Relaxed structures: CaNi4Au8

In CaNi4Au8, one Au atom in 16 (14-fold site) was replaced by Cu, Ga or Pt. All runs used one cell of 26 atoms, in which the atoms and the lattice relaxed.

CaNi4Au8 (C2/m), relaxed in HSE06:
{"group": "C2/m", "cell": {"a": 10.409, "b": 9.013, "c": 5.221, "beta": 120.04}, "sites": [["Au", "4g", 0, 0.3348, 0], ["Au", "4h", 0, 0.2212, 0.5], ["Au", "4i", 0.1651, 0.5, 0.6651], ["Au", "4i", 0.2211, 0, 0.7213], ["Ca", "2a", 0, 0, 0], ["Ni", "4e", 0.25, 0.25, 0], ["Ni", "4f", 0.25, 0.25, 0.5]]}

Cu substituting for Au (14-fold site) in CaNi4Au8 (C2/m), 1 in 16, relaxed in r2SCAN:
26
Lattice="-4.4943 -4.4822 2.5871 -4.4943 4.4822 -2.5871 -4.4943 -4.4854 -7.767" pbc="T T T"
Au -6.966 -0.007 -7.871
Au -9.005 -2.033 -7.768
Ni -11.243 -2.257 -6.503
Ni -6.745 -2.229 -6.483
Ni -6.753 -6.736 -6.446
Au -8.997 -5.976 -5.183
Au -6.471 -4.478 -5.183
Au -8.986 -2.985 -5.18
Au -4.491 -2.501 -5.18
Au -6.039 -0.002 -5.177
Ni -11.234 -2.259 -3.892
Ni -6.739 -2.226 -3.875
Ni -6.745 2.226 -3.871
Au -7.498 -4.484 -2.59
Ca -4.504 -4.484 -2.59
Au -8.985 -1.984 -2.587
Au -4.492 -1.501 -2.587
Au -4.503 1.49 -2.584
Au -6.966 0.003 -2.483
Ni -6.748 -2.228 -1.264
Au -6.471 -4.49 0.003
Au -4.51 -2.453 0.001
Ca -8.962 0 0
Cu -5.927 0 0
Au -3.039 0 0
Ni -6.753 -2.231 1.266

Cu substituting for Au (14-fold site) in CaNi4Au8 (C2/m), 1 in 16, relaxed in PBEsol:
26
Lattice="-4.4656 -4.457 2.556 -4.4656 4.457 -2.556 -4.4656 -4.4589 -7.6713" pbc="T T T"
Au -6.93 -0.004 -7.763
Au -8.946 -1.995 -7.673
Ni -6.708 -6.697 -6.371
Ni -11.167 -2.242 -6.42
Ni -6.701 -2.217 -6.404
Au -8.937 -5.906 -5.12
Au -6.425 -4.452 -5.122
Au -8.927 -3.001 -5.118
Au -4.461 -2.498 -5.118
Au -5.954 -0.001 -5.114
Ni -11.16 -2.244 -3.844
Ni -6.694 -2.215 -3.828
Ni -6.701 2.215 -3.824
Au -7.483 -4.458 -2.558
Ca -4.469 -4.458 -2.558
Au -8.926 -1.961 -2.554
Au -4.462 -1.458 -2.554
Au -4.471 1.447 -2.551
Au -6.93 0.002 -2.464
Ni -6.702 -2.217 -1.252
Au -6.425 -4.464 0.007
Au -4.48 -2.463 0.002
Ca -8.915 0 0
Cu -5.867 0 0
Au -3.074 0 0
Ni -6.708 -2.219 1.255

Cu substituting for Au (14-fold site) in CaNi4Au8 (C2/m), 1 in 16, relaxed in HSE06:
26
Lattice="-4.4995 -4.4959 2.5903 -4.4995 4.4959 -2.5903 -4.4995 -4.5012 -7.7801" pbc="T T T"
Au -6.985 -0.007 -7.867
Au -9.014 -2.019 -7.783
Ni -6.76 -6.756 -6.464
Ni -11.255 -2.263 -6.507
Ni -6.754 -2.24 -6.492
Au -9.006 -5.974 -5.193
Au -6.481 -4.494 -5.191
Au -8.999 -3.019 -5.192
Au -4.497 -2.519 -5.188
Au -6.008 -0.003 -5.185
Ni -11.247 -2.265 -3.898
Ni -6.748 -2.236 -3.882
Ni -6.754 2.234 -3.878
Au -7.531 -4.499 -2.595
Ca -4.504 -4.499 -2.595
Au -8.997 -1.982 -2.592
Au -4.499 -1.482 -2.588
Au -4.507 1.472 -2.587
Au -6.985 0.002 -2.503
Ni -6.755 -2.238 -1.273
Au -6.481 -4.504 0.002
Au -4.514 -2.482 0.003
Ca -8.973 0 0
Cu -5.9 0 0
Au -3.064 0 0
Ni -6.76 -2.241 1.274

Ga substituting for Au (14-fold site) in CaNi4Au8 (C2/m), 1 in 16, relaxed in r2SCAN:
26
Lattice="-4.5164 -4.4565 2.616 -4.5164 4.4565 -2.616 -4.5164 -4.4513 -7.8391" pbc="T T T"
Ni -11.295 -2.289 -9.1
Au -7.04 -0.014 -7.867
Au -9.033 -2.059 -7.84
Ni -11.284 -2.31 -6.57
Ni -6.77 -2.238 -6.525
Au -9.029 -5.956 -5.197
Au -6.49 -4.483 -5.219
Au -9.009 -2.966 -5.201
Au -4.506 -2.487 -5.223
Ca -9.026 0.003 -5.228
Au -6.032 0.003 -5.228
Ni -11.273 -2.224 -3.927
Ni -6.756 -2.227 -3.912
Au -7.505 -4.454 -2.612
Au -9.022 -1.965 -2.616
Au -4.493 -1.485 -2.638
Au -7.04 0.019 -2.588
Au -4.513 1.505 -2.642
Ni -2.253 -2.213 -1.314
Ni -6.767 -2.141 -1.269
Au -6.49 -4.425 -0.004
Au -4.517 -2.392 0.001
Ga -6.078 0 0
Au -3.044 0 0
Ca -0.095 0 0
Ni -6.779 -2.162 1.261

Ga substituting for Au (14-fold site) in CaNi4Au8 (C2/m), 1 in 16, relaxed in PBEsol:
26
Lattice="-4.4825 -4.4495 2.576 -4.4825 4.4495 -2.576 -4.4825 -4.4409 -7.7135" pbc="T T T"
Ni -11.206 -2.268 -8.966
Au -6.974 -0.002 -7.751
Au -8.964 -1.988 -7.717
Ni -11.195 -2.279 -6.459
Ni -6.717 -2.226 -6.429
Au -8.956 -5.91 -5.119
Au -6.447 -4.461 -5.146
Au -8.94 -2.99 -5.126
Au -4.47 -2.496 -5.141
Ca -8.957 0.004 -5.145
Au -5.944 0.004 -5.145
Ni -11.187 -2.218 -3.863
Ni -6.704 -2.223 -3.85
Au -7.491 -4.445 -2.569
Au -8.952 -1.945 -2.573
Au -4.458 -1.451 -2.588
Au -4.473 1.469 -2.595
Au -6.974 0.01 -2.539
Ni -6.713 -2.162 -1.254
Ni -2.234 -2.214 -1.284
Au -6.447 -4.43 0.008
Au -4.482 -2.453 0.003
Ga -5.98 0 0
Au -3.126 0 0
Ca -0.104 0 0
Ni -6.724 -2.173 1.253

Ga substituting for Au (14-fold site) in CaNi4Au8 (C2/m), 1 in 16, relaxed in HSE06:
26
Lattice="-4.5236 -4.4642 2.6208 -4.5236 4.4642 -2.6208 -4.5236 -4.4561 -7.8484" pbc="T T T"
Au -7.055 -0.014 -7.853
Au -9.044 -2.036 -7.847
Ni -11.308 -6.605 -6.586
Ni -11.3 -2.337 -6.586
Ni -6.779 -2.249 -6.531
Au -9.042 -5.944 -5.204
Au -6.505 -4.498 -5.224
Au -9.026 -3.002 -5.205
Au -4.512 -2.505 -5.23
Ca -9.035 0.004 -5.235
Au -6 0.004 -5.235
Ni -11.291 -2.22 -3.93
Ni -6.767 -2.237 -3.918
Au -7.54 -4.46 -2.614
Au -9.036 -1.951 -2.618
Au -4.502 -1.454 -2.643
Au -7.055 0.022 -2.616
Au -4.518 1.488 -2.645
Ni -2.256 -2.208 -1.318
Ni -6.777 -2.119 -1.263
Ni -6.785 2.149 -1.263
Au -6.505 -4.422 -0.003
Au -4.52 -2.421 -0.001
Ga -6.06 0 0
Au -3.095 0 0
Ca -0.106 0 0

Pt substituting for Au (14-fold site) in CaNi4Au8 (C2/m), 1 in 16, relaxed in r2SCAN:
26
Lattice="-4.4937 -4.4824 2.604 -4.4937 4.4824 -2.604 -4.4937 -4.483 -7.8131" pbc="T T T"
Ni -11.231 -2.27 -9.092
Au -8.983 -2.012 -7.813
Au -6.983 -0.001 -7.823
Ni -11.235 -2.268 -6.535
Ni -6.737 -2.244 -6.514
Au -8.99 -5.973 -5.213
Au -6.477 -4.489 -5.214
Au -8.986 -2.988 -5.214
Au -4.492 -2.486 -5.208
Au -6.025 0 -5.209
Ni -6.741 -2.246 -3.904
Au -7.48 -4.483 -2.605
Ca -4.503 -4.483 -2.605
Au -8.986 -1.998 -2.605
Au -4.492 -1.495 -2.599
Au -6.983 0 -2.594
Au -4.496 1.49 -2.6
Ni -6.741 -6.719 -1.305
Ni -6.741 -2.215 -1.278
Ni -2.244 -2.239 -1.299
Au -6.477 -4.476 0.005
Au -4.489 -2.471 0
Ca -8.956 0 0
Pt -6.044 0 0
Au -3.004 0 0
Ni -6.738 -2.213 1.279

Pt substituting for Au (14-fold site) in CaNi4Au8 (C2/m), 1 in 16, relaxed in PBEsol:
26
Lattice="-4.4664 -4.457 2.5695 -4.4664 4.457 -2.5695 -4.4664 -4.4587 -7.7114" pbc="T T T"
Ni -11.164 -2.257 -8.976
Au -8.929 -1.985 -7.711
Au -6.957 -0.001 -7.722
Ni -11.168 -2.254 -6.448
Ni -6.697 -2.231 -6.429
Au -8.936 -5.905 -5.148
Au -6.431 -4.463 -5.146
Au -8.934 -3.008 -5.147
Au -4.466 -2.482 -5.141
Au -5.945 -0.001 -5.14
Ni -6.701 -2.233 -3.854
Ni -6.697 2.229 -3.851
Au -7.47 -4.458 -2.571
Ca -4.473 -4.458 -2.571
Au -8.932 -1.977 -2.571
Au -4.467 -1.451 -2.564
Au -6.957 -0.001 -2.559
Au -4.47 1.446 -2.564
Ni -6.701 -6.683 -1.288
Ni -6.701 -2.205 -1.263
Au -6.431 -4.453 0.005
Au -4.463 -2.473 -0.001
Ca -8.898 0 0
Pt -5.947 0 0
Au -3.023 0 0
Ni -6.698 -2.202 1.264

Pt substituting for Au (14-fold site) in CaNi4Au8 (C2/m), 1 in 16, relaxed in HSE06:
26
Lattice="-4.5025 -4.4903 2.6021 -4.5025 4.4903 -2.6021 -4.5025 -4.4944 -7.8132" pbc="T T T"
Ni -11.253 -2.277 -9.094
Au -9.003 -2.006 -7.814
Au -7.003 -0.004 -7.819
Ni -11.254 -2.272 -6.531
Ni -6.751 -2.251 -6.515
Au -9.008 -5.961 -5.214
Au -6.487 -4.498 -5.216
Au -9.003 -3.023 -5.217
Au -4.5 -2.504 -5.207
Au -5.996 -0.002 -5.208
Ni -6.752 -2.251 -3.904
Au -7.519 -4.492 -2.606
Ca -4.504 -4.492 -2.606
Au -9.003 -1.99 -2.607
Au -4.5 -1.472 -2.596
Au -7.003 0 -2.596
Au -4.505 1.467 -2.599
Ni -6.752 -6.734 -1.307
Ni -6.752 -2.222 -1.282
Ni -2.248 -2.244 -1.298
Au -6.487 -4.486 0.005
Au -4.501 -2.489 0.001
Ca -8.972 0 0
Pt -6.036 0 0
Au -3.052 0 0
Ni -6.751 -2.218 1.28
